Relaxed structures: BaCuN

One point defect at a time was put into BaCuN: N vacancy (site 2 of 2); O interstitial; H interstitial. The perfect cell has 36 atoms. Its lattice was held, and the atoms relaxed.

BaCuN (P-1), relaxed in HSE06:
{"group": "P-1", "cell": {"a": 5.578, "b": 7.78, "c": 9.452, "alpha": 102.28, "beta": 90.0, "gamma": 111.01}, "sites": [["Ba", "2i", 0.0671, 0.6645, 0.8726], ["Ba", "2i", 0.2823, 0, 0.25], ["Ba", "2i", 0.4029, 0.3357, 0.6275], ["Cu", "1e", 0.5, 0.5, 0], ["Cu", "1g", 0, 0.5, 0.5], ["Cu", "2i", 0.1603, 0.8529, 0.5602], ["Cu", "2i", 0.3075, 0.1469, 0.9398], ["N", "1a", 0, 0, 0], ["N", "1b", 0, 0, 0.5], ["N", "2i", 0.3007, 0.6826, 0.6072], ["N", "2i", 0.3821, 0.6827, 0.1069]]}

A neutral N vacancy (site 2 of 2) in BaCuN (P-1), 36-atom cell, relaxed in r2SCAN:
35
Lattice="-7.1934 -2.786 -0.006 -5.0865 2.7857 -9.2731 2.1066 -5.5715 -9.2671" pbc="T T T"
Ba -8.033 -4.234 -17.325
N -8.725 -3.017 -14.875
Cu -10.03 -4.289 -14.437
Cu -7.629 -4.188 -13.908
N -4.002 -2.82 -13.886
Cu -5.221 -4.094 -13.364
N -6.54 -5.358 -12.937
Ba -9.092 -1.357 -12.687
Ba -1.887 -4.124 -12.646
Ba -4.573 -6.803 -11.557
Ba -4.558 -1.202 -11.587
Ba -7.214 -4.111 -10.492
N -2.588 -5.34 -10.259
N -9.772 -2.569 -10.202
Cu -3.893 -4.075 -9.823
Cu -11.086 -1.311 -9.77
Cu -1.491 -4.184 -9.283
N -5.048 -2.751 -9.281
Cu -8.679 -1.393 -9.241
N -5.112 2.751 -9.24
Cu 0.903 -4.286 -8.731
Cu -6.26 -1.478 -8.745
N -0.405 -3.019 -8.309
N -7.569 -0.214 -8.294
Ba -2.899 -1.503 -8.1
Ba -5.604 -4.363 -6.971
Ba -5.673 1.246 -6.991
Ba -1.098 -4.247 -5.851
Ba -8.184 -1.396 -5.842
Cu -4.89 -1.522 -5.122
Cu -2.645 -1.38 -4.674
N -6.128 -2.78 -4.649
Cu -0.205 -1.245 -4.167
N -1.49 -2.501 -3.736
Ba -2.17 -1.345 -1.222

A neutral N vacancy (site 2 of 2) in BaCuN (P-1), 36-atom cell, relaxed in PBEsol:
35
Lattice="-7.1272 -2.7559 -0.008 -5.0421 2.7551 -9.1452 2.0842 -5.5104 -9.1371" pbc="T T T"
Ba -7.955 -4.196 -17.08
N -8.647 -2.962 -14.674
Cu -9.955 -4.227 -14.25
Cu -7.564 -4.141 -13.715
N -3.968 -2.79 -13.689
Cu -5.168 -4.064 -13.164
N -6.49 -5.322 -12.753
Ba -1.863 -4.081 -12.482
Ba -9.005 -1.325 -12.513
Ba -4.535 -6.732 -11.398
Ba -4.517 -1.184 -11.43
Ba -7.163 -4.056 -10.352
N -2.561 -5.302 -10.128
N -9.678 -2.562 -10.065
Cu -3.87 -4.045 -9.705
Cu -10.994 -1.31 -9.644
Cu -1.479 -4.139 -9.158
N -4.998 -2.717 -9.157
Cu -8.599 -1.378 -9.113
N -5.066 2.718 -9.106
Cu 0.903 -4.227 -8.594
Cu -6.192 -1.45 -8.611
N -0.41 -2.966 -8.188
N -7.504 -0.193 -8.17
Ba -2.87 -1.492 -7.975
Ba -5.554 -4.312 -6.877
Ba -5.62 1.225 -6.881
Ba -1.096 -4.21 -5.773
Ba -8.124 -1.392 -5.765
Cu -4.862 -1.482 -5.079
N -6.068 -2.752 -4.585
Cu -2.619 -1.356 -4.62
Cu -0.197 -1.243 -4.099
N -1.487 -2.488 -3.678
Ba -2.156 -1.322 -1.206

A neutral N vacancy (site 2 of 2) in BaCuN (P-1), 36-atom cell, relaxed in HSE06:
35
Lattice="-7.2631 -2.789 0.0071 -5.119 2.789 -9.1985 2.1441 -5.578 -9.2057" pbc="T T T"
Ba -8.088 -4.231 -17.197
N -8.788 -3.016 -14.763
Cu -10.108 -4.286 -14.325
Cu -7.677 -4.187 -13.794
N -4.012 -2.823 -13.776
Cu -5.237 -4.105 -13.248
N -6.577 -5.361 -12.819
Ba -9.17 -1.369 -12.587
Ba -1.894 -4.114 -12.549
Ba -4.595 -6.83 -11.47
Ba -4.583 -1.212 -11.5
Ba -7.243 -4.108 -10.394
N -2.598 -5.354 -10.203
N -9.849 -2.571 -10.122
Cu -3.92 -4.094 -9.76
Cu -11.182 -1.318 -9.684
Cu -1.488 -4.196 -9.223
N -5.07 -2.758 -9.201
Cu -8.739 -1.391 -9.16
N -5.141 2.761 -9.163
Cu 0.934 -4.278 -8.667
Cu -6.284 -1.469 -8.66
N -0.397 -3.019 -8.25
N -7.611 -0.209 -8.213
Ba -2.912 -1.509 -8.077
Ba -5.649 -4.355 -6.908
Ba -5.725 1.28 -6.939
Ba -1.095 -4.241 -5.797
Ba -8.244 -1.385 -5.779
Cu -4.947 -1.524 -5.091
N -6.208 -2.783 -4.617
Cu -2.662 -1.398 -4.627
Cu -0.195 -1.269 -4.121
N -1.496 -2.527 -3.682
Ba -2.178 -1.356 -1.201

A neutral O interstitial in BaCuN (P-1), 36-atom cell, relaxed in r2SCAN:
37
Lattice="-7.1934 -2.786 -0.006 -5.0865 2.7857 -9.2731 2.1066 -5.5715 -9.2671" pbc="T T T"
Ba -7.979 -4.248 -17.372
N -8.702 -2.984 -14.989
Cu -9.981 -4.241 -14.532
N -4.008 -2.674 -14.025
Cu -7.597 -4.047 -13.947
Cu -5.179 -3.906 -13.399
N -6.494 -5.032 -12.88
Ba -9.045 -1.35 -12.725
Ba -1.828 -4.179 -12.626
Ba -4.762 -6.852 -11.643
Ba -4.55 -1.235 -11.626
Ba -7.235 -4.106 -10.456
N -9.766 -2.518 -10.284
N -2.616 -5.283 -10.169
Cu -3.911 -4.046 -9.785
Cu -11.086 -1.305 -9.805
N -5.099 -2.741 -9.29
Cu -1.484 -4.156 -9.238
Cu -8.696 -1.427 -9.216
N -5.043 2.751 -9.178
Cu 0.95 -4.311 -8.691
Cu -6.305 -1.514 -8.675
N -0.336 -3.028 -8.311
N -7.639 -0.349 -8.159
Ba -2.944 -1.431 -8.074
Ba -5.611 -4.333 -6.963
Ba -5.645 1.187 -6.933
Ba -1.113 -4.179 -5.881
N -3.669 -0.336 -5.69
Ba -8.373 -1.499 -5.616
Cu -4.95 -1.565 -5.2
Cu -2.542 -1.448 -4.651
N -6.099 -2.866 -4.641
Cu -0.122 -1.365 -4.105
N -1.43 -2.659 -3.701
O -1.758 0.338 -3.105
Ba -2.127 -1.3 -1.317

A neutral O interstitial in BaCuN (P-1), 36-atom cell, relaxed in PBEsol:
37
Lattice="-7.1272 -2.7559 -0.008 -5.0421 2.7551 -9.1452 2.0842 -5.5104 -9.1371" pbc="T T T"
Ba -7.909 -4.199 -17.132
N -8.629 -2.932 -14.796
Cu -9.913 -4.183 -14.352
Cu -7.542 -4.009 -13.754
N -3.991 -2.648 -13.835
Cu -5.142 -3.883 -13.2
N -6.457 -5.017 -12.693
Ba -8.955 -1.331 -12.55
Ba -1.804 -4.121 -12.458
Ba -4.723 -6.78 -11.489
Ba -4.505 -1.23 -11.464
Ba -7.18 -4.056 -10.309
N -9.671 -2.509 -10.152
N -2.588 -5.248 -10.05
Cu -3.885 -4.019 -9.666
Cu -10.993 -1.3 -9.689
N -5.052 -2.714 -9.162
Cu -1.472 -4.112 -9.117
Cu -8.616 -1.411 -9.085
N -5 2.727 -9.061
Cu 0.945 -4.248 -8.559
Cu -6.235 -1.486 -8.539
N -0.345 -2.977 -8.182
Ba -2.912 -1.42 -7.959
N -7.569 -0.323 -8.035
Ba -5.566 -4.279 -6.867
Ba -5.586 1.183 -6.836
Ba -1.119 -4.129 -5.795
Ba -8.293 -1.484 -5.556
N -3.627 -0.304 -5.623
Cu -4.902 -1.534 -5.143
N -6.037 -2.83 -4.574
Cu -2.512 -1.401 -4.555
Cu -0.11 -1.35 -4.018
N -1.416 -2.644 -3.625
O -1.744 0.291 -3.09
Ba -2.113 -1.303 -1.279

A neutral O interstitial in BaCuN (P-1), 36-atom cell, relaxed in HSE06:
37
Lattice="-7.2631 -2.789 0.0071 -5.119 2.789 -9.1985 2.1441 -5.578 -9.2057" pbc="T T T"
Ba -8.031 -4.254 -17.254
N -8.756 -2.987 -14.881
Cu -10.059 -4.232 -14.428
N -4.015 -2.675 -13.93
Cu -7.641 -4.041 -13.831
Cu -5.185 -3.91 -13.287
N -6.522 -5.006 -12.755
Ba -9.129 -1.35 -12.636
Ba -1.831 -4.21 -12.535
Ba -4.801 -6.871 -11.549
Ba -4.576 -1.251 -11.545
Ba -7.268 -4.114 -10.358
N -9.842 -2.516 -10.212
N -2.624 -5.286 -10.089
Cu -3.94 -4.057 -9.716
Cu -11.181 -1.315 -9.728
Cu -1.475 -4.155 -9.162
N -5.134 -2.738 -9.22
Cu -8.762 -1.43 -9.133
N -5.063 2.754 -9.098
Cu 0.996 -4.309 -8.615
Cu -6.345 -1.51 -8.583
N -0.307 -3.029 -8.232
N -7.7 -0.359 -8.063
Ba -2.968 -1.434 -8.03
Ba -5.652 -4.326 -6.909
Ba -5.687 1.193 -6.877
Ba -1.097 -4.196 -5.834
N -3.701 -0.35 -5.669
Ba -8.448 -1.513 -5.527
Cu -5.01 -1.563 -5.173
N -6.164 -2.875 -4.598
Cu -2.563 -1.476 -4.641
Cu -0.113 -1.39 -4.08
N -1.439 -2.679 -3.676
O -1.79 0.407 -3.015
Ba -2.125 -1.285 -1.32

A neutral H interstitial in BaCuN (P-1), 36-atom cell, relaxed in r2SCAN:
37
Lattice="-7.1934 -2.786 -0.006 -5.0865 2.7857 -9.2731 2.1066 -5.5715 -9.2671" pbc="T T T"
N -2.967 -2.796 -18.508
Ba -8.051 -4.308 -17.282
N -8.774 -2.966 -14.887
Cu -10.083 -4.238 -14.469
Cu -7.67 -4.138 -13.942
N -4.06 -2.772 -13.929
Cu -5.257 -4.074 -13.402
N -6.589 -5.327 -12.997
Ba -1.894 -4 -12.787
Ba -9.115 -1.299 -12.689
Ba -4.775 -6.859 -11.625
Ba -4.565 -1.215 -11.613
H -2.398 -5.813 -11.102
Ba -7.274 -4.109 -10.518
N -2.632 -5.473 -10.155
N -9.79 -2.593 -10.234
Cu -3.921 -4.115 -9.859
Cu -11.086 -1.319 -9.79
Cu -1.487 -4.212 -9.317
N -5.065 -2.839 -9.298
Cu -8.68 -1.434 -9.281
Cu -6.262 -1.537 -8.775
Cu 0.89 -4.303 -8.736
N -0.446 -3.044 -8.358
N -7.565 -0.28 -8.329
Ba -2.965 -1.467 -8.04
Ba -5.65 -4.354 -6.955
Ba -5.647 1.197 -6.95
Ba -8.289 -1.469 -5.889
Ba -1.138 -4.225 -5.846
N -3.664 -0.178 -5.56
Cu -4.973 -1.451 -5.117
N -6.177 -2.761 -4.637
Cu -2.573 -1.35 -4.59
Cu -0.157 -1.298 -4.116
N -1.467 -2.552 -3.673
Ba -2.066 -1.421 -1.182

A neutral H interstitial in BaCuN (P-1), 36-atom cell, relaxed in PBEsol:
37
Lattice="-7.1272 -2.7559 -0.008 -5.0421 2.7551 -9.1452 2.0842 -5.5104 -9.1371" pbc="T T T"
N -10.064 -5.515 -18.253
Ba -7.971 -4.266 -17.043
N -8.699 -2.906 -14.686
Cu -10.008 -4.174 -14.285
Cu -7.608 -4.085 -13.749
N -4.029 -2.739 -13.739
Cu -5.204 -4.04 -13.204
N -6.541 -5.282 -12.815
Ba -1.879 -3.942 -12.594
Ba -9.029 -1.273 -12.507
Ba -4.745 -6.78 -11.458
Ba -4.526 -1.202 -11.451
H -2.37 -5.796 -10.988
Ba -7.216 -4.056 -10.375
N -9.699 -2.589 -10.096
N -2.606 -5.435 -10.034
Cu -3.896 -4.091 -9.746
Cu -10.996 -1.32 -9.663
Cu -1.476 -4.174 -9.2
N -5.015 -2.81 -9.171
Cu -8.601 -1.422 -9.151
Cu 0.889 -4.243 -8.592
Cu -6.194 -1.509 -8.645
N -0.453 -2.996 -8.238
N -7.499 -0.26 -8.208
Ba -2.934 -1.464 -7.923
Ba -5.605 -4.303 -6.862
Ba -5.595 1.183 -6.852
Ba -1.139 -4.184 -5.769
Ba -8.222 -1.46 -5.809
N -3.627 -0.152 -5.483
Cu -4.939 -1.416 -5.049
N -6.121 -2.728 -4.57
Cu -2.551 -1.331 -4.519
Cu -0.144 -1.296 -4.042
N -1.458 -2.542 -3.614
Ba -2.045 -1.396 -1.165

A neutral H interstitial in BaCuN (P-1), 36-atom cell, relaxed in HSE06:
37
Lattice="-7.2631 -2.789 0.0071 -5.119 2.789 -9.1985 2.1441 -5.578 -9.2057" pbc="T T T"
Ba -8.118 -4.316 -17.159
N -8.832 -2.974 -14.785
Cu -10.16 -4.24 -14.36
Cu -7.716 -4.144 -13.832
N -4.067 -2.782 -13.817
Cu -5.273 -4.088 -13.282
N -6.628 -5.339 -12.88
Ba -1.884 -3.999 -12.717
Ba -9.188 -1.312 -12.596
Ba -4.802 -6.88 -11.538
Ba -4.584 -1.226 -11.521
H -2.408 -5.821 -11.022
Ba -7.316 -4.107 -10.414
N -9.869 -2.596 -10.155
N -2.644 -5.467 -10.087
Cu -3.958 -4.126 -9.794
Cu -11.187 -1.329 -9.714
Cu -1.485 -4.213 -9.247
N -5.098 -2.837 -9.219
Cu -8.749 -1.429 -9.2
N -5.112 2.779 -9.174
Cu 0.92 -4.298 -8.664
Cu -6.301 -1.527 -8.685
N -0.432 -3.04 -8.289
N -7.623 -0.27 -8.244
Ba -2.99 -1.461 -7.99
Ba -5.691 -4.349 -6.894
Ba -5.691 1.205 -6.893
Ba -1.126 -4.23 -5.79
Ba -8.345 -1.468 -5.829
N -3.693 -0.176 -5.518
Cu -5.019 -1.448 -5.078
N -6.228 -2.765 -4.588
Cu -2.587 -1.356 -4.554
Cu -0.143 -1.309 -4.076
N -1.469 -2.563 -3.636
Ba -2.068 -1.43 -1.156
